Relaxed structures: AsS2

The amount of Te in AsS2 was varied, by putting it in place of one S atom (site 6 of 8) in cells of 72, 48 and 24 atoms. In each cell the atoms and the lattice relaxed.

AsS2 (P21), relaxed in rVV10:
{"group": "P2_1", "cell": {"a": 7.211, "b": 10.072, "c": 7.954, "beta": 106.12}, "sites": [["As", "2a", 0.0202, 0.5041, 0.3745], ["As", "2a", 0.111, 0.0155, 0.1587], ["As", "2a", 0.2878, 0.7898, 0.9437], ["As", "2a", 0.4089, 0.7933, 0.471], ["S", "2a", 0.0625, 0.7854, 0.6605], ["S", "2a", 0.0651, 0.7897, 0.1171], ["S", "2a", 0.2314, 0.4794, 0.663], ["S", "2a", 0.2593, 0.5053, 0.2135], ["S", "2a", 0.3232, 0.0156, 0.9774], ["S", "2a", 0.327, 0.0134, 0.442], ["S", "2a", 0.3547, 0.2919, 0.6893], ["S", "2a", 0.3832, 0.3176, 0.2377]]}

Te substituting for S (site 6 of 8) in AsS2 (P21), 2.08% Te, relaxed in rVV10:
72
Lattice="9.4571 -0.0163 -7.5978 -7.2302 -10.1279 -0.058 -5.0061 10.1138 -7.6527" pbc="T T T"
As -2.483 0.109 -14.286
S -0.522 3.28 -13.44
S 1.184 8.032 -12.877
S -5.242 -0.199 -12.73
S 3.232 2.87 -12.657
As 3.784 5.069 -12.393
Te -1.429 0.321 -11.809
As -0.892 8.028 -11.668
As -0.77 -2.235 -11.646
As 0.352 3.057 -11.215
S 0.89 5.27 -10.979
As -4.36 0.027 -10.513
As 2.947 -0.027 -10.496
S -3.849 -2.195 -10.265
S 3.487 -2.221 -10.219
S 4.667 4.817 -10.189
S -2.584 4.941 -10.234
S 5.483 2.922 -9.978
S -1.73 3.07 -9.987
S -7.317 -1.863 -9.483
S 0.063 -1.967 -9.426
S 0.872 -0.052 -9.255
S -6.479 0.025 -9.269
As 1.787 -4.946 -8.872
As -5.471 5.205 -8.873
As 1.807 5.215 -8.807
S -5.233 2.926 -8.556
S 2.033 -7.222 -8.528
S 2.017 2.925 -8.531
As -2.831 -2.159 -8.121
As -2.856 7.971 -8.124
As 4.463 -2.142 -8.036
S -9.927 0.119 -7.948
S -2.631 0.12 -7.87
S 4.635 0.136 -7.803
S -0.151 -4.942 -7.497
S -7.399 5.207 -7.488
S -0.135 5.212 -7.437
As 0.053 -7.21 -7.2
As -7.223 2.933 -7.23
As 0.034 2.933 -7.198
S -4.804 -2.148 -6.779
S -4.841 7.959 -6.778
S 2.459 -2.129 -6.736
As -4.566 0.131 -6.481
As 2.696 0.148 -6.426
S -3.594 -5.041 -6.035
S 3.639 -4.948 -6
S -3.592 5.077 -6.019
S -2.747 -6.927 -5.838
S -2.764 3.182 -5.831
S -8.22 -2.163 -5.316
S -1.038 -2.125 -5.33
S -7.387 -0.271 -5.107
S -0.202 -0.237 -5.127
S 1.051 -7.207 -5.033
S 1.032 2.867 -5.037
As -5.677 -5.057 -4.815
As 1.542 -4.989 -4.798
S -3.62 0.112 -4.321
S 3.595 0.135 -4.25
As -3.099 -2.111 -4.107
As -1.903 -7.164 -3.604
As -1.918 2.929 -3.603
S -8.593 -4.986 -3.442
S -1.391 -4.94 -3.388
As 0.669 0.019 -2.918
S -4.805 -5.301 -2.604
S 1.165 -2.188 -2.643
S -3.967 -7.186 -2.393
S -2.247 -1.87 -1.88
S -1.427 0.027 -1.702

Te substituting for S (site 6 of 8) in AsS2 (P21), 3.12% Te, relaxed in rVV10:
48
Lattice="5.0116 0.0419 7.648 0.0211 10.1908 0.0419 -9.4741 0.012 7.5759" pbc="T T T"
S 0.184 8.052 0.911
As 0.291 0.156 0.99
S -1.152 2.962 2.644
S -2.453 10.006 2.605
As -0.66 5.178 2.887
Te 1.328 0.379 3.468
As 1.978 8.014 3.646
As -4.117 3.005 4.035
S -3.599 5.226 4.249
As -1.59 0.048 4.781
S 0.231 4.991 5.104
S -1.047 8.025 5.076
S -6.187 2.979 5.245
S 1.09 3.122 5.353
S -4.525 8.328 5.842
S 2.833 8.27 5.862
S -3.715 0.027 6.019
S 3.641 10.177 6.021
As -2.674 5.251 6.42
S -2.444 2.971 6.732
As -7.278 8.052 7.172
As -0.021 8.068 7.221
S -7.156 0.146 7.318
S 0.149 0.154 7.432
S -4.623 5.251 7.784
S 2.683 5.3 7.859
As -4.442 2.979 8.048
As 2.855 3.025 8.123
S -2.01 8.064 8.548
As -1.805 0.15 8.799
S -8.034 5.23 9.253
S -0.809 5.155 9.25
S -7.189 3.347 9.46
S 0.046 3.273 9.452
S -5.481 8.071 9.944
S 1.76 8.149 10.046
S -4.631 9.955 10.144
S -3.43 2.933 10.214
As -2.896 5.137 10.468
S -0.876 0.158 10.973
As -0.323 8.133 11.246
As -6.308 3.112 11.684
S -5.754 5.316 11.905
As -3.742 10.207 12.353
S -3.237 8.005 12.633
S -2.008 4.906 12.676
As -4.834 5.303 14.078
S -4.629 3.016 14.376

Te substituting for S (site 6 of 8) in AsS2 (P21), 6.25% Te, relaxed in rVV10:
24
Lattice="-7.2912 -0.0367 -0.0675 2.2129 -0.0566 -7.6457 -0.0522 -10.2812 -0.0906" pbc="T T T"
S -0.148 -5.057 -7.502
As 0.038 -7.327 -7.215
As -4.861 -10.254 -6.83
S -4.919 -2.27 -6.841
S -3.634 -5.109 -6.079
S -2.762 -6.981 -5.859
S -1.103 -2.209 -5.341
S 1.054 -7.342 -5.056
S -0.265 -0.321 -5.149
As -5.723 -5.162 -4.874
Te -3.805 -9.981 -4.351
As -3.12 -2.263 -4.076
As -1.899 -7.22 -3.633
S -1.345 -5.014 -3.404
As 0.615 -0.057 -2.932
S -4.836 -5.353 -2.659
S -6.158 -2.306 -2.714
S -3.963 -7.214 -2.399
S -2.319 -2.011 -1.849
S -1.51 -0.103 -1.666
As -0.427 -5.012 -1.231
S -0.215 -7.302 -0.921
As -5.163 -2.222 -0.552
S -5.065 -10.216 -0.456
